Crystal record: CdSn4Te5 (I4)

The starting structure is a calculated one from the Alexandria database (agm006089223).

We optimised the atoms and lattice with plane-wave PBEsol in our DFT code, keeping the symmetry. For comparison we relaxed it with the machine-learned potential SevenNet-l3i5, r2SCAN (our DFT code) and vdW-DF3-opt1 (Quantum ESPRESSO).

Computing times, on virtual CPUs of a shared AMD EPYC server
Method | k-points | One run
PBEsol (our DFT code) | 5×5×5 | 55 s on 1 CPU
vdW-DF3-opt1 (Quantum ESPRESSO) | 5×5×5 | not given
r2SCAN (our DFT code) | 5×5×5 | 72 s on 1 CPU
HSE06 (VASP) | 6×6×6 | not given
SevenNet-l3i5 | n/a | under 1 s on 1 CPU
One run is the wall time to compute the 10-atom cell from scratch, at fixed geometry with those k-points, plus any analysis of its bands, orbitals and charges, which differs between methods. HSE06 (VASP) takes its exact exchange from every second k-point along each axis.

The relaxed crystal lies within 0.1 Å of the higher symmetry I4/m. In a test of crystals so near a higher symmetry, about one in twenty had stopped over 1 meV per atom short of its minimum. vdW-DF3-opt1 is a nonlocal van der Waals functional of the third generation, whose exchange and kernel were fitted together to molecular dimers. The density of states is a broadened average over interpolated bands, and can be 20% or more from the value at the Fermi level itself.

data_CdSn4Te5
_symmetry_space_group_name_H-M 'I4'
_symmetry_Int_Tables_number 79
_cell_length_a 9.842
_cell_length_b 9.842
_cell_length_c 6.236
_cell_angle_alpha 90
_cell_angle_beta 90
_cell_angle_gamma 90
loop_
_atom_site_label
_atom_site_fract_x
_atom_site_fract_y
_atom_site_fract_z
Cd1 0 0 0.0198
Sn1 0.4015 0.2007 0.0227
Te1 0 0 0.5221
Te2 0.096 0.2929 0.0234

Property | PBEsol | SevenNet-l3i5 | r2SCAN | vdW-DF3-opt1
Formation energy (eV/atom) | −0.284 | −0.295 | −0.288 | −0.312
Volume per atom (Å³) | 30.20 | 32.22 | 31.41 | 30.90
Bulk modulus (GPa) | 48 | 35 | n/a | n/a
Density of states at E_F (states/eV per atom) | 0.10 | n/a | 0.07 | 0.10
Shear modulus (GPa) | 24 | 13 | n/a | n/a
Debye temperature from elasticity (K) | 202 | 149 | n/a | n/a

It has no band gap in PBEsol. It has none in HSE06 either. Local-orbital vdW-DF in the program SIESTA disagrees on the volume per atom, giving 35.90 Å³.

At 0 K, PBEsol finds no imaginary vibration at the zone centre, though r2SCAN finds it unstable, with imaginary vibration at the zone centre (down to 26i cm⁻¹).